Relaxed structures: Pt2Pd7

Films of Pt2Pd7 with (10-10) faces were cut to different thicknesses. Each has the bulk's composition, and bare surfaces. The in-plane lattice was held at the bulk's, and all atoms relaxed.

The (10-10) surface of Pt2Pd7 (P-62m), 6.6 Å film, relaxed in r2SCAN:
9
Lattice="2.6954 0 0 0 7.6511 0 0 0 17.7107" pbc="T T F"
Pd 0 5.22 6.574
Pt 1.348 7.635 6.665
Pd 1.348 2.645 6.754
Pd 0 1.121 8.855
Pd 0 3.775 8.855
Pd 1.348 6.185 8.855
Pd 1.348 2.645 10.956
Pt 1.348 7.635 11.045
Pd 0 5.22 11.137

The (10-10) surface of Pt2Pd7 (P-62m), 6.6 Å film, relaxed in PBEsol:
9
Lattice="2.6822 0 0 0 7.5796 0 0 0 17.7107" pbc="T T F"
Pd 0 5.174 6.597
Pt 1.341 7.568 6.679
Pd 1.341 2.63 6.785
Pd 0 1.091 8.855
Pd 0 3.736 8.855
Pd 1.341 6.117 8.855
Pd 1.341 2.63 10.926
Pt 1.341 7.568 11.032
Pd 0 5.174 11.113

The (10-10) surface of Pt2Pd7 (P-62m), 13.1 Å film, relaxed in r2SCAN:
18
Lattice="2.6954 0 0 0 7.6511 0 0 0 24.2749" pbc="T T F"
Pd 0 5.221 6.552
Pt 1.348 7.611 6.649
Pd 1.348 2.624 6.706
Pd 0 1.105 8.814
Pd 0 3.795 8.805
Pd 1.348 6.181 8.893
Pd 1.348 2.662 10.865
Pt 1.348 0.03 11.042
Pd 0 5.2 11.192
Pd 0 1.375 13.083
Pt 1.348 3.856 13.233
Pd 1.348 6.488 13.41
Pd 1.348 2.355 15.382
Pd 0 4.931 15.461
Pd 0 7.621 15.47
Pt 1.348 3.786 17.626
Pd 1.348 6.45 17.569
Pd 0 1.395 17.723

The (10-10) surface of Pt2Pd7 (P-62m), 13.1 Å film, relaxed in PBEsol:
18
Lattice="2.6822 0 0 0 7.5796 0 0 0 24.2749" pbc="T T F"
Pd 0 5.173 6.604
Pt 1.341 7.546 6.686
Pd 1.341 2.612 6.774
Pd 0 1.084 8.839
Pd 0 3.761 8.843
Pd 1.341 6.115 8.912
Pd 1.341 2.638 10.871
Pt 1.341 0.025 11.047
Pd 0 5.154 11.207
Pd 0 1.365 13.067
Pt 1.341 3.815 13.227
Pd 1.341 6.428 13.404
Pd 1.341 2.325 15.362
Pd 0 4.874 15.436
Pd 0 7.551 15.432
Pd 1.341 6.402 17.501
Pt 1.341 3.756 17.589
Pd 0 1.383 17.671

The (10-10) surface of Pt2Pd7 (P-62m), 19.7 Å film, relaxed in r2SCAN:
27
Lattice="2.6954 0 0 0 7.6511 0 0 0 30.8392" pbc="T T F"
Pd 0 5.21 6.52
Pt 1.348 7.599 6.613
Pd 1.348 2.61 6.679
Pd 0 1.092 8.782
Pd 0 3.785 8.774
Pd 1.348 6.173 8.86
Pd 1.348 2.657 10.833
Pt 1.348 0.018 11.013
Pd 0 5.19 11.162
Pd 0 1.392 13.043
Pt 1.348 3.847 13.211
Pd 1.348 6.488 13.378
Pd 0 0.025 15.42
Pd 1.348 2.383 15.42
Pd 0 4.936 15.42
Pd 1.348 6.488 17.461
Pt 1.348 3.847 17.628
Pd 0 1.392 17.796
Pd 0 5.19 19.678
Pt 1.348 0.018 19.826
Pd 1.348 2.657 20.006
Pd 1.348 6.173 21.979
Pd 0 1.092 22.057
Pd 0 3.785 22.065
Pd 1.348 2.61 24.16
Pt 1.348 7.599 24.226
Pd 0 5.21 24.319

The (10-10) surface of Pt2Pd7 (P-62m), 19.7 Å film, relaxed in PBEsol:
27
Lattice="2.6822 0 0 0 7.5796 0 0 0 30.8392" pbc="T T F"
Pd 0 5.161 6.604
Pt 1.341 7.532 6.684
Pd 1.341 2.597 6.776
Pd 0 1.072 8.839
Pd 0 3.751 8.842
Pd 1.341 6.108 8.912
Pd 1.341 2.634 10.871
Pt 1.341 0.015 11.049
Pd 0 5.146 11.205
Pd 0 1.38 13.06
Pt 1.341 3.81 13.232
Pd 1.341 6.431 13.404
Pd 0 0.023 15.42
Pd 1.341 2.352 15.42
Pd 0 4.884 15.42
Pd 1.341 6.431 17.436
Pt 1.341 3.81 17.607
Pd 0 1.38 17.779
Pd 0 5.146 19.634
Pt 1.341 0.015 19.79
Pd 1.341 2.634 19.968
Pd 1.341 6.108 21.928
Pd 0 1.072 22
Pd 0 3.751 21.997
Pd 1.341 2.597 24.063
Pd 0 5.161 24.235
Pt 1.341 7.532 24.155
